Computed properties of MgMnCoPt (F-43m)

MgMnCoPt was modelled from MgMnRhPt (F-43m) by replacing Rh by Co.

How was it computed?
We optimised the atoms and lattice with plane-wave r2SCAN in our DFT code, keeping the symmetry. For comparison we relaxed it with the hybrid HSE06 (our DFT code) and PBEsol (our DFT code).

Computing times, on virtual CPUs of a shared AMD EPYC server
Method | k-points | One run
r2SCAN (our DFT code) | 11×11×11 | 39 s on 1 CPU
PBEsol (our DFT code) | 11×11×11 | 27 s on 1 CPU
rMS-RPBEl (VASP) | 11×11×11 | not given
r2SCAN+rVV10 (our DFT code) | 11×11×11 | 88 s on 1 CPU
HSE06 (our DFT code) | 9×9×9 | 38 s on 8 CPUs
RPA@PBEsol (VASP) | n/a | not given
PBEsol+DMFT (w2dynamics) | 18×18×18 | not given
One run is the wall time to compute the 4-atom cell from scratch, at fixed geometry with those k-points, plus any analysis of its bands, orbitals and charges, which differs between methods. The RPA's time for a cell covers about twenty starts of its program, on the primitive cell and several k-meshes, which count as one run. DMFT's k-points and times are for primitive cells, which can have fewer atoms, and one run covers its bands and all the iterations of its loop.

r2SCAN tends to overstate a metal's moments. The formation energy's elemental references include antiferromagnetic fcc Mn. HSE06 tends to make a metal's bands too wide and its moments too large, so a GGA is often nearer to measurement. Bulk MgMnCoPt was computed with parallel spins. At its relaxed geometry under PBEsol, one antiparallel start ends about 60 meV per magnetic atom higher, and no other order was tried. That test may not hold for r2SCAN, which finds much larger moments.

Where are the atoms?
The crystal is cubic (F-43m). Its primitive cell in extended XYZ format, in Å:
4
Lattice="0 3.0477 3.0477 3.0477 0 3.0477 3.0477 3.0477 0" pbc="T T T"
Mg 0 0 0
Mn 3.048 3.048 3.048
Co 4.571 4.571 4.571
Pt 1.524 1.524 1.524

What is known of its stability?
At 0 K, PBEsol finds no imaginary vibration at the zone centre. The RPA's numerical error is about 5 meV per atom in a crystal with a clear gap and 15 in one without (40 in a magnetic metal), or at times three times that, so it doesn't resolve smaller differences. Its formation energies count from magnetic elements whose own energies can be 0.1 to 0.2 eV per atom off. In RPA@PBEsol (VASP), at the r2SCAN geometry and so with some strain energy, this crystal's formation energy from the elements is −0.297 eV/atom.

What does the calculation predict?
Property | Method and value
Formation energy (eV/atom) | r2SCAN gives −0.383, HSE06 gives −0.541, PBEsol gives −0.189
Spin moment per atom (μB) | r2SCAN gives 1.28, HSE06 gives 1.53, PBEsol gives 1.04
Volume per atom (Å³) | r2SCAN gives 14.15, HSE06 gives 15.25, PBEsol gives 13.32
Bulk modulus (GPa) | r2SCAN gives 112, HSE06 gives 96, PBEsol gives 159

It has no band gap in r2SCAN, and the states at the Fermi level are mainly Co d and Mn d. It has none in HSE06 either. Dynamical mean-field theory (PBEsol+DMFT in w2dynamics; U = 7.3 eV and J = 0.88 eV on Co d; U = 6 eV and J = 0.76 eV on Mn d) describes the paramagnet at 600 K. Such results depend on U and J. The paramagnet is a bad metal, in which d electrons of Mn scatter too strongly to form quasiparticles, so it has no mass enhancement. It has unscreened d moments of up to 3.7 μB.